Computed properties of Bi2As3P3S12 (Pm)

Bi2As3P3S12 was modelled from BiAs3S6 (P21/m) by replacing 50% of the As by P in an ordered pattern.

Method
Our DFT code relaxed the cell in r2SCAN+D3(BJ), with our DFT code's soft PAW datasets, plane waves to 500 eV, Gaussian smearing of 0.02 eV. That geometry also served for the hybrid HSE06+D3(BJ) (VASP).

Computing times, on virtual CPUs of a shared AMD EPYC server
Method | k-points | One run
r2SCAN+D3(BJ) (our DFT code) | 2×6×2 | 2.4 min on 1 CPU
MS1 (VASP) | 2×6×2 | not given
GLLB-SC (GPAW) | 2×6×2 | not given
M06-HF (VASP) | 1×3×1 | not given
HSE06+D3(BJ) (VASP) | 1×3×1 | not given
One run is the wall time to compute the 20-atom cell from scratch, at fixed geometry with those k-points, plus any analysis of its bands, orbitals and charges, which differs between methods.

A machine-learned potential finds that this structure, once disturbed, distorts and gains at least 14 meV per atom. Spin-orbit coupling is left out of the properties listed below, though the crystal holds Bi. The formation energy's elemental references include orthorhombic P and the S8 molecule.

Structure
The crystal is monoclinic (Pm). Its primitive cell in fractional coordinates:
a, b, c = 11.298, 3.599, 11.408 Å; α, β, γ = 90°, 105.85°, 90°
S 0.1427 0.75 0.4549
S 0.8535 0.25 0.5303
S 0.2557 0.75 0.7995
S 0.7452 0.25 0.2035
S 0.6053 0.75 0.4273
S 0.4108 0.25 0.5884
S 0.6064 0.75 0.9453
S 0.383 0.25 0.047
S 0.7567 0.75 0.7409
S 0.2366 0.25 0.2494
S 0.9682 0.75 0.1239
S 0.0223 0.25 0.8721
As 0.3614 0.75 0.4512
As 0.6015 0.75 0.1391
As 0.927 0.75 0.6841
P 0.6676 0.25 0.5557
P 0.3853 0.25 0.8646
P 0.086 0.25 0.3192
Bi 0.168 0.75 0.0189
Bi 0.8167 0.25 0.9846

Properties
Method | Band gap (eV) | Formation energy (eV/atom) | Volume per atom (Å³) | Harmonic-mean electron mass (m_e)
r2SCAN+D3(BJ) | 0.78 | −0.201 | 22.31 | 0.325
HSE06+D3(BJ) | 1.26 | n/a | n/a | n/a

In r2SCAN+D3(BJ) the gap is indirect; the valence edge is mainly S p. M06-HF typically makes a semiconductor's gap 4.5 eV too wide. The hybrid M06-HF in the program VASP disagrees on the band gap, giving 5.38 eV.

Stability
At 0 K, r2SCAN+D3(BJ) finds it unstable, with imaginary vibration at the zone centre (down to 130i cm⁻¹).